Relaxed structures: NaInF4

In NaInF4, every In atom was replaced by Ga, Y or Tl. Each began in the structure of NaInF4, and the atoms and the lattice relaxed within its symmetry.

NaInF4 (R-3m), relaxed in LDA (GPAW):
{"group": "R-3m", "cell": {"a": 3.752, "c": 17.685}, "sites": [["F", "6c", 0, 0, 0.1366], ["F", "6c", 0, 0, 0.3862], ["In", "3b", 0, 0, 0.5], ["Na", "3a", 0, 0, 0]]}

NaYF4 (R-3m), relaxed in LDA (GPAW):
{"group": "R-3m", "cell": {"a": 3.822, "c": 18.228}, "sites": [["F", "6c", 0, 0, 0.1373], ["F", "6c", 0, 0, 0.3843], ["Na", "3a", 0, 0, 0], ["Y", "3b", 0, 0, 0.5]]}

NaYF4 (R-3m), held on the lattice of NaInF4, relaxed in LDA (GPAW):
{"group": "R-3m", "cell": {"a": 3.752, "c": 17.686}, "sites": [["F", "6c", 0, 0, 0.1348], ["F", "6c", 0, 0, 0.3816], ["Na", "3a", 0, 0, 0], ["Y", "3b", 0, 0, 0.5]]}
